Trigonal Al5PAs3Sb from first principles

The starting structure is that of AlAs (F-43m), with 1/5 of the As replaced by Sb and 1/5 of the As replaced by P in one ordered arrangement.

How was it computed?
Structure relaxed by LDA in the program VASP. Relaxed separately: the machine-learned potential PET-MAD-S 1.6.

Computing times, on virtual CPUs of a shared server
Method | k-points | One run
LDA (VASP) | 7×7×7 | 1.9 min on 1 CPU
PET-MAD-S 1.6 | n/a | under 1 s on 1 CPU
One run is the wall time to compute the 10-atom cell from scratch, at fixed geometry with those k-points, plus any analysis of its bands, orbitals and charges, which differs between methods.

The formation energy's elemental references include orthorhombic P.

Where are the atoms?
data_Al5PAs3Sb
_symmetry_space_group_name_H-M 'R3m'
_symmetry_Int_Tables_number 160
_cell_length_a 4.028
_cell_length_b 4.028
_cell_length_c 49.455
_cell_angle_alpha 90
_cell_angle_beta 90
_cell_angle_gamma 120
loop_
_atom_site_label
_atom_site_fract_x
_atom_site_fract_y
_atom_site_fract_z
Al1 0 0 0.9974
Al2 0 0 0.3961
Al3 0 0 0.8043
Al4 0 0 0.2032
Al5 0 0 0.5985
P1 0 0 0.5507
As1 0 0 0.3468
As2 0 0 0.1538
As3 0 0 0.948
Sb1 0 0 0.7511

What does the calculation predict?
Property | LDA | PET-MAD-S 1.6
Band gap (eV) | 0.29 | n/a
Formation energy (eV/atom) | −0.392 | −0.533
Volume per atom (Å³) | 23.17 | 23.65
Bulk modulus (GPa) | 72 | 65
Shear modulus (GPa) | 39 | 38
Highest TO phonon at Γ (cm⁻¹) | 432 | 434

What is known of its stability?
At 0 K, LDA finds no imaginary vibration at the zone centre.